Relaxed structures: Ge5Si

The amount of In in Ge5Si was varied, by putting it in place of one Ge atom (site 3 of 5) in cells of 36 and 12 atoms. In each cell the atoms and the lattice relaxed.

Ge5Si (P-3m1), relaxed in LDA (CP2K):
{"group": "P-3m1", "cell": {"a": 3.909, "c": 19.383}, "sites": [["Ge", "2d", "1/3", "2/3", 0.185], ["Ge", "2d", "1/3", "2/3", 0.3105], ["Ge", "2d", "1/3", "2/3", 0.5213], ["Ge", "2d", "1/3", "2/3", 0.6468], ["Ge", "2d", "1/3", "2/3", 0.9783], ["Si", "2d", "1/3", "2/3", 0.8553]]}

In substituting for Ge (site 3 of 5) in Ge5Si (P-3m1), 3.33% In, relaxed in r2SCAN (VASP):
{"group": "P31m", "cell": {"a": 6.878, "c": 19.801}, "sites": [["Ge", "1a", 0, 0, 0.0216], ["Ge", "1a", 0, 0, 0.3545], ["Ge", "1a", 0, 0, 0.4797], ["Ge", "1a", 0, 0, 0.8215], ["Ge", "2b", "1/3", "2/3", 0.0239], ["Ge", "2b", "1/3", "2/3", 0.351], ["Ge", "2b", "1/3", "2/3", 0.4748], ["Ge", "2b", "1/3", "2/3", 0.6902], ["Ge", "2b", "1/3", "2/3", 0.8159], ["Ge", "3c", 0, 0.3313, 0.3092], ["Ge", "3c", 0, 0.332, 0.1847], ["Ge", "3c", 0, 0.3362, 0.9796], ["Ge", "3c", 0, 0.3392, 0.5202], ["Ge", "3c", 0, 0.3488, 0.6435], ["In", "1a", 0, 0, 0.6915], ["Si", "1a", 0, 0, 0.1436], ["Si", "2b", "1/3", "2/3", 0.1455], ["Si", "3c", 0, 0.334, 0.8579]]}

In substituting for Ge (site 3 of 5) in Ge5Si (P-3m1), 3.33% In, relaxed in PBEsol (GPAW):
{"group": "P31m", "cell": {"a": 6.888, "c": 19.825}, "sites": [["Ge", "1a", 0, 0, 0.021], ["Ge", "1a", 0, 0, 0.3547], ["Ge", "1a", 0, 0, 0.4798], ["Ge", "1a", 0, 0, 0.8213], ["Ge", "2b", "1/3", "2/3", 0.0239], ["Ge", "2b", "1/3", "2/3", 0.3509], ["Ge", "2b", "1/3", "2/3", 0.4749], ["Ge", "2b", "1/3", "2/3", 0.6902], ["Ge", "2b", "1/3", "2/3", 0.8158], ["Ge", "3c", 0, 0.3309, 0.3092], ["Ge", "3c", 0, 0.3316, 0.1846], ["Ge", "3c", 0, 0.3366, 0.9795], ["Ge", "3c", 0, 0.3389, 0.5204], ["Ge", "3c", 0, 0.3471, 0.6438], ["In", "1a", 0, 0, 0.6917], ["Si", "1a", 0, 0, 0.1432], ["Si", "2b", "1/3", "2/3", 0.1456], ["Si", "3c", 0, 0.3344, 0.8577]]}

In substituting for Ge (site 3 of 5) in Ge5Si (P-3m1), 3.33% In, relaxed in LDA (CP2K):
{"group": "P31m", "cell": {"a": 6.784, "c": 19.539}, "sites": [["Ge", "1a", 0, 0, 0.0212], ["Ge", "1a", 0, 0, 0.3547], ["Ge", "1a", 0, 0, 0.4798], ["Ge", "1a", 0, 0, 0.8215], ["Ge", "2b", "1/3", "2/3", 0.0239], ["Ge", "2b", "1/3", "2/3", 0.351], ["Ge", "2b", "1/3", "2/3", 0.4748], ["Ge", "2b", "1/3", "2/3", 0.6898], ["Ge", "2b", "1/3", "2/3", 0.8153], ["Ge", "3c", 0, 0.3311, 0.3095], ["Ge", "3c", 0, 0.3317, 0.1851], ["Ge", "3c", 0, 0.3368, 0.9797], ["Ge", "3c", 0, 0.339, 0.5201], ["Ge", "3c", 0, 0.3486, 0.6433], ["In", "1a", 0, 0, 0.6916], ["Si", "1a", 0, 0, 0.1435], ["Si", "2b", "1/3", "2/3", 0.1457], ["Si", "3c", 0, 0.3345, 0.8577]]}

In substituting for Ge (site 3 of 5) in Ge5Si (P-3m1), 10% In, spin-polarized, relaxed in r2SCAN (VASP):
12
Lattice="3.9706 0 0 -1.9853 3.4386 0 0 0 20.2609" pbc="T T T"
Ge 1.985 1.146 0.319
Si 1.985 1.146 2.731
Ge 0 2.292 3.524
In 0 2.292 6.152
Ge 1.985 1.146 7.453
Ge 1.985 1.146 9.873
Ge 0 2.292 10.733
Ge 0 2.292 13.2
Ge 1.985 1.146 14.049
Ge 1.985 1.146 16.514
Si 0 2.292 17.305
Ge 0 2.292 19.713

In substituting for Ge (site 3 of 5) in Ge5Si (P-3m1), 10% In, spin-polarized, relaxed in PBEsol (GPAW):
12
Lattice="3.9739 0 0 -1.987 3.4415 0 0 0 20.275" pbc="T T T"
Ge 1.987 1.147 0.329
Si 1.987 1.147 2.744
Ge 0 2.294 3.542
In 0 2.294 6.157
Ge 1.987 1.147 7.439
Ge 1.987 1.147 9.865
Ge 0 2.294 10.733
Ge 0 2.294 13.202
Ge 1.987 1.147 14.059
Ge 1.987 1.147 16.526
Si 0 2.294 17.321
Ge 0 2.294 19.733

In substituting for Ge (site 3 of 5) in Ge5Si (P-3m1), 10% In, spin-polarized, relaxed in LDA (CP2K):
12
Lattice="3.9166 0 0 -1.9583 3.3919 0 0 0 20.0053" pbc="T T T"
Ge 1.958 1.131 0.313
Si 1.958 1.131 2.698
Ge 0 2.261 3.486
In 0 2.261 6.074
Ge 1.958 1.131 7.364
Ge 1.958 1.131 9.75
Ge 0 2.261 10.599
Ge 0 2.261 13.03
Ge 1.958 1.131 13.868
Ge 1.958 1.131 16.298
Si 0 2.261 17.085
Ge 0 2.261 19.467
